Relaxed structures: Ga2SeS

In a sheet of Ga2SeS, every Ga atom was replaced by Al or In. Each began in the structure of Ga2SeS, and the atoms and the in-plane lattice relaxed within its symmetry.

A sheet of Ga2SeS, relaxed in PBEsol (VASP):
4
Lattice="3.6626 0 0 -1.8313 3.1719 0 0 0 17.7173" pbc="T T F"
S 1.831 1.057 6.521
Ga 0 0 7.563
Ga 0 0 9.989
Se 0 2.115 11.201

A sheet of Al2SeS, relaxed in PBEsol (VASP) (doubtful):
4
Lattice="3.6416 0 0 -1.8208 3.1538 0 0 0 17.8529" pbc="T T F"
S 1.821 1.051 6.521
Al 0 0 7.55
Al 0 0 10.126
Se 0 2.103 11.341

A sheet of In2SeS, relaxed in PBEsol (VASP):
4
Lattice="3.9272 0 0 -1.9636 3.401 0 0 0 18.2809" pbc="T T F"
S 1.964 1.134 6.52
In 0 0 7.661
In 0 0 10.436
Se 0 2.267 11.761

A sheet of Al2SeS, held on the lattice of Ga2SeS, relaxed in PBEsol (VASP):
4
Lattice="3.662 0 0 -1.831 3.1713 0 0 0 17.7173" pbc="T T F"
S 1.831 1.057 6.466
Al 0 0 7.485
Al 0 0 10.059
Se 0 2.114 11.264
